Crystal record: Gd2NiCu4B4 (C2/m)

The starting structure is that of Pr2Ni5B4 (C2/m), with Pr replaced by Gd, and the Ni on one of its sites replaced by Cu.

Method
VASP relaxed the atoms and the lattice in PBE+U, with PBE PAW potentials (B, Ni_pv, Cu, Gd), a 520 eV cutoff, Gaussian smearing of 0.1 eV, U = 6 eV on Gd f and 6×6×5 k-points along the computed cell's own vectors. The spins are collinear and spin–orbit coupling is left out, so no moment has an orbital part. An atom's moment is the part within a sphere round it, so the atoms' moments needn't add up to the cell's. In a test, a search of spin orders like the one below ended with antiparallel spins for three in four known antiferromagnets, and with parallel ones for seven in eight ferromagnets.

Computing times, on virtual CPUs of a shared server
Method | k-points | Work | Runs | Total CPU time
PBE+U (VASP) | 6×6×5 | 1 cell of 11 atoms, relaxed | 5 | 4.8 h
A total includes any relaxation, mostly from another method's geometry, and further runs for band edges, spin states, other properties or references, whose cells and meshes can differ.

The PBE+U formation energy is against the pure elements, each relaxed by the same method, and has no fitted corrections. In a test on known compounds, such values lay typically 0.05 eV per atom from measured enthalpies, and over 0.18 in one case of ten. It doesn't show whether the crystal is stable against other compounds.

Results
Property | Method and value
Net spin moment of the 11-atom cell | PBE+U gives 14.32 μB
Formation energy | PBE+U gives −0.213 eV/atom
Volume | PBE+U gives 12.92 Å³ per atom

In PBE+U the state given has parallel spins, and no gap or one of under 0.1 eV. Its spins started with sizes of 1.5 μB on Ni and 7 μB on Gd. The crystal was first relaxed from a start with the spin of Gd opposed to those of the 3d metals, and two other patterns of signs were then tried at that geometry. The first state is the one given. The nearest other had antiparallel spins that cancel, and lay 4 meV per atom of Gd above it. So small a difference leaves the true order open. The relaxation kept the symmetry of the atoms and their starting spins. Any distortions of under 0.02 Å were then averaged out.

Structure
The crystal is monoclinic, C2/m (No. 12), with a = 9.774 Å, b = 5.265 Å, c = 6.454 Å, β = 121.2°. These and the sites are of the conventional cell, and the computed one has 11 atoms.

Element | Site | Position | Spin moment in PBE+U (μB)
B | 4i | 0.7801, 0, 0.2186 | −0.02
B | 4i | 0.5894, 0, 0.1366 | −0.01
Ni | 2c | 0, 0, 1/2 | −0.05
Cu | 8j | 0.4167, 0.2510, 0.1279 | −0.01
Gd | 4i | 0.2641, 0, 0.3615 | 6.92